Relaxed structures: Mg2C3

Biaxial strain was applied to Mg2C3 in the (001) plane. Positive strain is tensile. The atoms and the rest of the lattice relaxed, so that the only stress is the imposed one.

Mg2C3 (Pnnm), relaxed in HSE06 (VASP):
{"group": "Pnnm", "cell": {"a": 5.266, "b": 6.395, "c": 3.717}, "sites": [["C", "2a", 0, 0, 0], ["C", "4g", 0.2062, 0.8828, 0], ["Mg", "4g", 0.107, 0.7088, 0.5]]}

Mg2C3 (Pnnm), relaxed in PBEsol (VASP):
{"group": "Pnnm", "cell": {"a": 5.267, "b": 6.392, "c": 3.707}, "sites": [["C", "2a", 0, 0, 0], ["C", "4g", 0.208, 0.8821, 0], ["Mg", "4g", 0.1086, 0.7087, 0.5]]}

Mg2C3 (Pnnm), relaxed in rSCAN (VASP):
{"group": "Pnnm", "cell": {"a": 5.247, "b": 6.379, "c": 3.704}, "sites": [["C", "2a", 0, 0, 0], ["C", "4g", 0.2074, 0.8825, 0], ["Mg", "4g", 0.1085, 0.7088, 0.5]]}

Mg2C3 (Pnnm), -2% biaxial strain in the (001) plane, relaxed in HSE06 (VASP):
{"group": "Pnnm", "cell": {"a": 5.16, "b": 6.267, "c": 3.784}, "sites": [["C", "2a", 0, 0, 0], ["C", "4g", 0.2074, 0.8778, 0], ["Mg", "4g", 0.1127, 0.7111, 0.5]]}

Mg2C3 (Pnnm), -2% biaxial strain in the (001) plane, relaxed in PBEsol (VASP):
{"group": "Pnnm", "cell": {"a": 5.162, "b": 6.264, "c": 3.778}, "sites": [["C", "2a", 0, 0, 0], ["C", "4g", 0.2091, 0.877, 0], ["Mg", "4g", 0.1144, 0.7112, 0.5]]}

Mg2C3 (Pnnm), -2% biaxial strain in the (001) plane, relaxed in r2SCAN (VASP):
{"group": "Pnnm", "cell": {"a": 5.154, "b": 6.263, "c": 3.779}, "sites": [["C", "2a", 0, 0, 0], ["C", "4g", 0.2086, 0.8776, 0], ["Mg", "4g", 0.1143, 0.7112, 0.5]]}

Mg2C3 (Pnnm), -2% biaxial strain in the (001) plane, relaxed in rSCAN (VASP):
{"group": "Pnnm", "cell": {"a": 5.142, "b": 6.251, "c": 3.772}, "sites": [["C", "2a", 0, 0, 0], ["C", "4g", 0.2085, 0.8776, 0], ["Mg", "4g", 0.1142, 0.7111, 0.5]]}

Mg2C3 (Pnnm), -1% biaxial strain in the (001) plane, relaxed in HSE06 (VASP):
{"group": "Pnnm", "cell": {"a": 5.213, "b": 6.331, "c": 3.748}, "sites": [["C", "2a", 0, 0, 0], ["C", "4g", 0.2069, 0.8804, 0], ["Mg", "4g", 0.1098, 0.7098, 0.5]]}

Mg2C3 (Pnnm), -1% biaxial strain in the (001) plane, relaxed in PBEsol (VASP):
{"group": "Pnnm", "cell": {"a": 5.214, "b": 6.328, "c": 3.741}, "sites": [["C", "2a", 0, 0, 0], ["C", "4g", 0.2086, 0.8797, 0], ["Mg", "4g", 0.1115, 0.7098, 0.5]]}

Mg2C3 (Pnnm), -1% biaxial strain in the (001) plane, relaxed in r2SCAN (VASP):
{"group": "Pnnm", "cell": {"a": 5.207, "b": 6.327, "c": 3.743}, "sites": [["C", "2a", 0, 0, 0], ["C", "4g", 0.2082, 0.8802, 0], ["Mg", "4g", 0.1114, 0.7099, 0.5]]}

Mg2C3 (Pnnm), -1% biaxial strain in the (001) plane, relaxed in rSCAN (VASP):
{"group": "Pnnm", "cell": {"a": 5.195, "b": 6.315, "c": 3.736}, "sites": [["C", "2a", 0, 0, 0], ["C", "4g", 0.208, 0.8802, 0], ["Mg", "4g", 0.1113, 0.7099, 0.5]]}

Mg2C3 (Pnnm), +1% biaxial strain in the (001) plane, relaxed in HSE06 (VASP):
{"group": "Pnnm", "cell": {"a": 5.318, "b": 6.459, "c": 3.688}, "sites": [["C", "2a", 0, 0, 0], ["C", "4g", 0.2054, 0.8849, 0], ["Mg", "4g", 0.1044, 0.7079, 0.5]]}

Mg2C3 (Pnnm), +1% biaxial strain in the (001) plane, relaxed in PBEsol (VASP):
{"group": "Pnnm", "cell": {"a": 5.32, "b": 6.456, "c": 3.677}, "sites": [["C", "2a", 0, 0, 0], ["C", "4g", 0.2072, 0.8843, 0], ["Mg", "4g", 0.1059, 0.7077, 0.5]]}

Mg2C3 (Pnnm), +1% biaxial strain in the (001) plane, relaxed in r2SCAN (VASP):
{"group": "Pnnm", "cell": {"a": 5.312, "b": 6.455, "c": 3.683}, "sites": [["C", "2a", 0, 0, 0], ["C", "4g", 0.2067, 0.8846, 0], ["Mg", "4g", 0.1059, 0.708, 0.5]]}

Mg2C3 (Pnnm), +1% biaxial strain in the (001) plane, relaxed in rSCAN (VASP):
{"group": "Pnnm", "cell": {"a": 5.299, "b": 6.443, "c": 3.676}, "sites": [["C", "2a", 0, 0, 0], ["C", "4g", 0.2066, 0.8846, 0], ["Mg", "4g", 0.1058, 0.7079, 0.5]]}

Mg2C3 (Pnnm), +2% biaxial strain in the (001) plane, relaxed in HSE06 (VASP):
{"group": "Pnnm", "cell": {"a": 5.371, "b": 6.523, "c": 3.663}, "sites": [["C", "2a", 0, 0, 0], ["C", "4g", 0.2045, 0.8867, 0], ["Mg", "4g", 0.1019, 0.7072, 0.5]]}

Mg2C3 (Pnnm), +2% biaxial strain in the (001) plane, relaxed in PBEsol (VASP):
{"group": "Pnnm", "cell": {"a": 5.372, "b": 6.52, "c": 3.65}, "sites": [["C", "2a", 0, 0, 0], ["C", "4g", 0.2063, 0.8862, 0], ["Mg", "4g", 0.1034, 0.7069, 0.5]]}

Mg2C3 (Pnnm), +2% biaxial strain in the (001) plane, relaxed in r2SCAN (VASP):
{"group": "Pnnm", "cell": {"a": 5.364, "b": 6.519, "c": 3.658}, "sites": [["C", "2a", 0, 0, 0], ["C", "4g", 0.2058, 0.8865, 0], ["Mg", "4g", 0.1034, 0.7073, 0.5]]}

Mg2C3 (Pnnm), +2% biaxial strain in the (001) plane, relaxed in rSCAN (VASP):
{"group": "Pnnm", "cell": {"a": 5.352, "b": 6.507, "c": 3.651}, "sites": [["C", "2a", 0, 0, 0], ["C", "4g", 0.2056, 0.8865, 0], ["Mg", "4g", 0.1033, 0.7072, 0.5]]}

Mg2C3 (Pnnm), +2% biaxial strain in the (001) plane, other dimensions held, relaxed in HSE06 (VASP):
{"group": "Pnnm", "cell": {"a": 5.371, "b": 6.523, "c": 3.716}, "sites": [["C", "2a", 0, 0, 0], ["C", "4g", 0.2038, 0.8856, 0], ["Mg", "4g", 0.1025, 0.7079, 0.5]]}

Mg2C3 (Pnnm), +2% biaxial strain in the (001) plane, other dimensions held, relaxed in PBEsol (VASP):
{"group": "Pnnm", "cell": {"a": 5.372, "b": 6.52, "c": 3.707}, "sites": [["C", "2a", 0, 0, 0], ["C", "4g", 0.2055, 0.885, 0], ["Mg", "4g", 0.1041, 0.7077, 0.5]]}

Mg2C3 (Pnnm), +2% biaxial strain in the (001) plane, other dimensions held, relaxed in r2SCAN (VASP):
{"group": "Pnnm", "cell": {"a": 5.364, "b": 6.519, "c": 3.711}, "sites": [["C", "2a", 0, 0, 0], ["C", "4g", 0.2051, 0.8853, 0], ["Mg", "4g", 0.104, 0.7079, 0.5]]}

Mg2C3 (Pnnm), +2% biaxial strain in the (001) plane, other dimensions held, relaxed in rSCAN (VASP):
{"group": "Pnnm", "cell": {"a": 5.352, "b": 6.507, "c": 3.705}, "sites": [["C", "2a", 0, 0, 0], ["C", "4g", 0.2049, 0.8853, 0], ["Mg", "4g", 0.1039, 0.7079, 0.5]]}
